Relaxed structures: VNi7

In VNi7, every V atom was replaced by Ti, Nb or Ta. Each began in the structure of VNi7, and the atoms and the lattice relaxed within its symmetry.

VNi7 (P-6m2), relaxed in LDA (VASP):
{"group": "P-6m2", "cell": {"a": 4.889, "c": 3.956}, "sites": [["Ni", "1d", "1/3", "2/3", 0.5], ["Ni", "3j", 0.0023, 0.5012, 0], ["Ni", "3k", 0.3357, 0.1678, 0.5], ["V", "1a", 0, 0, 0]]}

TiNi7 (P-6m2), spin-polarized, relaxed in PBEsol (our DFT code):
{"group": "P-6m2", "cell": {"a": 4.977, "c": 4.037}, "sites": [["Ni", "1d", "1/3", "2/3", 0.5], ["Ni", "3j", 0.0031, 0.5015, 0], ["Ni", "3k", 0.3423, 0.1712, 0.5], ["Ti", "1a", 0, 0, 0]]}

TiNi7 (P-6m2), spin-polarized, relaxed in LDA (VASP):
{"group": "P-6m2", "cell": {"a": 4.924, "c": 3.995}, "sites": [["Ni", "1d", "1/3", "2/3", 0.5], ["Ni", "3j", 0.0033, 0.5016, 0], ["Ni", "3k", 0.3422, 0.1711, 0.5], ["Ti", "1a", 0, 0, 0]]}

NbNi7 (P-6m2), relaxed in PBEsol (our DFT code):
{"group": "P-6m2", "cell": {"a": 5.032, "c": 4.066}, "sites": [["Nb", "1a", 0, 0, 0], ["Ni", "1d", "1/3", "2/3", 0.5], ["Ni", "3j", 0.0035, 0.5018, 0], ["Ni", "3k", 0.345, 0.1725, 0.5]]}

NbNi7 (P-6m2), relaxed in LDA (VASP):
{"group": "P-6m2", "cell": {"a": 4.984, "c": 4.026}, "sites": [["Nb", "1a", 0, 0, 0], ["Ni", "1d", "1/3", "2/3", 0.5], ["Ni", "3j", 0.0038, 0.5019, 0], ["Ni", "3k", 0.3455, 0.1728, 0.5]]}

TaNi7 (P-6m2), relaxed in LDA (VASP):
{"group": "P-6m2", "cell": {"a": 4.987, "c": 4.029}, "sites": [["Ni", "1d", "1/3", "2/3", 0.5], ["Ni", "3j", 0.0039, 0.502, 0], ["Ni", "3k", 0.3458, 0.1729, 0.5], ["Ta", "1a", 0, 0, 0]]}

TiNi7 (P-6m2), held on the lattice of VNi7, spin-polarized, relaxed in PBEsol (our DFT code):
{"group": "P-6m2", "cell": {"a": 4.938, "c": 3.997}, "sites": [["Ni", "1d", "1/3", "2/3", 0.5], ["Ni", "3j", 0.003, 0.5015, 0], ["Ni", "3k", 0.3421, 0.1711, 0.5], ["Ti", "1a", 0, 0, 0]]}

TiNi7 (P-6m2), held on the lattice of VNi7, spin-polarized, relaxed in LDA (VASP):
{"group": "P-6m2", "cell": {"a": 4.889, "c": 3.956}, "sites": [["Ni", "1d", "1/3", "2/3", 0.5], ["Ni", "3j", 0.0032, 0.5016, 0], ["Ni", "3k", 0.342, 0.171, 0.5], ["Ti", "1a", 0, 0, 0]]}

TiNi7 (P-6m2), held on the lattice of VNi7, spin-polarized, relaxed in r2SCAN (our DFT code) (doubtful):
{"group": "P-6m2", "cell": {"a": 4.949, "c": 4.008}, "sites": [["Ni", "1d", "1/3", "2/3", 0.5], ["Ni", "3j", 0.003, 0.5015, 0], ["Ni", "3k", 0.343, 0.1715, 0.5], ["Ti", "1a", 0, 0, 0]]}

TiNi7 (P-6m2), held on the lattice of VNi7, spin-polarized, relaxed in HSE06 (our DFT code) (doubtful):
{"group": "P-6m2", "cell": {"a": 4.952, "c": 3.995}, "sites": [["Ni", "1d", "1/3", "2/3", 0.5], ["Ni", "3j", 0.5008, 0.0016, 0], ["Ni", "3k", 0.3433, 0.1716, 0.5], ["Ti", "1a", 0, 0, 0]]}
